Relaxed structures: TaW3Mo4

One point defect at a time was put into TaW3Mo4: Mo vacancy (next to 8 W); Ta vacancy; W vacancy (site 1 of 2). The perfect cell has 32 atoms. Its lattice was held, and the atoms relaxed.

A neutral Mo vacancy (next to 8 W) in TaW3Mo4 (Pmmm), 32-atom cell, relaxed in r2SCAN:
{"group": "Fmmm", "cell": {"a": 8.978, "b": 12.696, "c": 17.938}, "sites": [["Mo", "4a", 0, 0, 0], ["Mo", "8c", 0, 0.25, 0.25], ["Mo", "8h", 0, 0.2497, 0.5], ["Mo", "8i", 0, 0, 0.2492], ["Mo", "16j", 0.25, 0.25, 0.1222], ["Mo", "16n", 0.2465, 0, 0.3786], ["Ta", "16k", 0.25, 0.1253, 0.25], ["W", "16m", 0, 0.1238, 0.377], ["W", "16m", 0, 0.1251, 0.1248], ["W", "16o", 0.2475, 0.1241, 0.5]]}

A neutral Mo vacancy (next to 8 W) in TaW3Mo4 (Pmmm), 32-atom cell, relaxed in PBEsol:
{"group": "Fmmm", "cell": {"a": 8.924, "b": 12.625, "c": 17.832}, "sites": [["Mo", "4a", 0, 0, 0], ["Mo", "8c", 0, 0.25, 0.25], ["Mo", "8h", 0, 0.2498, 0], ["Mo", "8i", 0, 0, 0.2494], ["Mo", "16j", 0.25, 0.25, 0.1223], ["Mo", "16n", 0.2468, 0, 0.3783], ["Ta", "16k", 0.25, 0.1252, 0.25], ["W", "16m", 0, 0.1238, 0.3771], ["W", "16m", 0, 0.1249, 0.1248], ["W", "16o", 0.2474, 0.124, 0.5]]}

A neutral Mo vacancy (next to 8 W) in TaW3Mo4 (Pmmm), 32-atom cell, relaxed in r2SCAN+SOC:
{"group": "Fmmm", "cell": {"a": 8.976, "b": 12.693, "c": 17.945}, "sites": [["Mo", "4a", 0, 0, 0], ["Mo", "8c", 0, 0.25, 0.25], ["Mo", "8h", 0, 0.2498, 0.5], ["Mo", "8i", 0, 0, 0.2494], ["Mo", "16j", 0.25, 0.25, 0.1222], ["Mo", "16n", 0.2469, 0, 0.3784], ["Ta", "16k", 0.25, 0.1253, 0.25], ["W", "16m", 0, 0.1236, 0.377], ["W", "16m", 0, 0.1251, 0.1248], ["W", "16o", 0.2473, 0.124, 0.5]]}

A neutral Ta vacancy in TaW3Mo4 (Pmmm), 32-atom cell, relaxed in r2SCAN:
{"group": "Fmmm", "cell": {"a": 8.978, "b": 12.696, "c": 17.938}, "sites": [["Mo", "16k", 0.25, 0.1252, 0.25], ["Mo", "16m", 0, 0.1235, 0.1261], ["Mo", "16m", 0, 0.1253, 0.373], ["Mo", "16o", 0.2464, 0.1234, 0], ["Ta", "4b", 0, 0, 0.5], ["Ta", "8h", 0, 0.2492, 0], ["W", "8c", 0, 0.25, 0.25], ["W", "8i", 0, 0, 0.2502], ["W", "16j", 0.25, 0.25, 0.1249], ["W", "16n", 0.2477, 0, 0.1247]]}

A neutral Ta vacancy in TaW3Mo4 (Pmmm), 32-atom cell, relaxed in PBEsol:
{"group": "Fmmm", "cell": {"a": 8.924, "b": 12.625, "c": 17.832}, "sites": [["Mo", "16k", 0.25, 0.1251, 0.25], ["Mo", "16m", 0, 0.1235, 0.1258], ["Mo", "16m", 0, 0.1252, 0.3731], ["Mo", "16o", 0.2464, 0.1234, 0], ["Ta", "4b", 0, 0, 0.5], ["Ta", "8h", 0, 0.2495, 0], ["W", "8c", 0, 0.25, 0.25], ["W", "8i", 0, 0, 0.25], ["W", "16j", 0.25, 0.25, 0.1249], ["W", "16n", 0.2477, 0, 0.1247]]}

A neutral Ta vacancy in TaW3Mo4 (Pmmm), 32-atom cell, relaxed in r2SCAN+SOC:
{"group": "Fmmm", "cell": {"a": 8.976, "b": 12.693, "c": 17.945}, "sites": [["Mo", "16k", 0.25, 0.1252, 0.25], ["Mo", "16m", 0, 0.1235, 0.126], ["Mo", "16m", 0, 0.1252, 0.3731], ["Mo", "16o", 0.2463, 0.1234, 0], ["Ta", "4b", 0, 0, 0.5], ["Ta", "8h", 0, 0.2494, 0], ["W", "8c", 0, 0.25, 0.25], ["W", "8i", 0, 0, 0.2501], ["W", "16j", 0.25, 0.25, 0.1249], ["W", "16n", 0.2479, 0, 0.1248]]}

A neutral W vacancy (site 1 of 2) in TaW3Mo4 (Pmmm), 32-atom cell, relaxed in r2SCAN:
{"group": "Fmmm", "cell": {"a": 8.978, "b": 12.696, "c": 17.938}, "sites": [["Mo", "16k", 0.25, 0.1251, 0.25], ["Mo", "16m", 0, 0.1239, 0.3788], ["Mo", "16m", 0, 0.1251, 0.1231], ["Mo", "16o", 0.2485, 0.1244, 0.5], ["Ta", "8c", 0, 0.25, 0.25], ["Ta", "8i", 0, 0, 0.2505], ["W", "4a", 0, 0, 0], ["W", "8h", 0, 0.2493, 0], ["W", "16j", 0.25, 0.25, 0.1237], ["W", "16n", 0.2487, 0, 0.3764]]}

A neutral W vacancy (site 1 of 2) in TaW3Mo4 (Pmmm), 32-atom cell, relaxed in PBEsol:
{"group": "Fmmm", "cell": {"a": 8.924, "b": 12.625, "c": 17.832}, "sites": [["Mo", "16k", 0.25, 0.1251, 0.25], ["Mo", "16m", 0, 0.1239, 0.1212], ["Mo", "16m", 0, 0.125, 0.3767], ["Mo", "16o", 0.2482, 0.1243, 0], ["Ta", "8c", 0, 0.25, 0.25], ["Ta", "8i", 0, 0, 0.2494], ["W", "4b", 0, 0, 0.5], ["W", "8h", 0, 0.249, 0.5], ["W", "16j", 0.25, 0.25, 0.1237], ["W", "16n", 0.2486, 0, 0.1235]]}

A neutral W vacancy (site 1 of 2) in TaW3Mo4 (Pmmm), 32-atom cell, relaxed in r2SCAN+SOC:
{"group": "Fmmm", "cell": {"a": 8.976, "b": 12.693, "c": 17.945}, "sites": [["Mo", "16k", 0.25, 0.1251, 0.25], ["Mo", "16m", 0, 0.1239, 0.3788], ["Mo", "16m", 0, 0.1251, 0.1231], ["Mo", "16o", 0.2484, 0.1244, 0.5], ["Ta", "8c", 0, 0.25, 0.25], ["Ta", "8i", 0, 0, 0.2506], ["W", "4a", 0, 0, 0], ["W", "8h", 0, 0.2492, 0], ["W", "16j", 0.25, 0.25, 0.1237], ["W", "16n", 0.2489, 0, 0.3763]]}
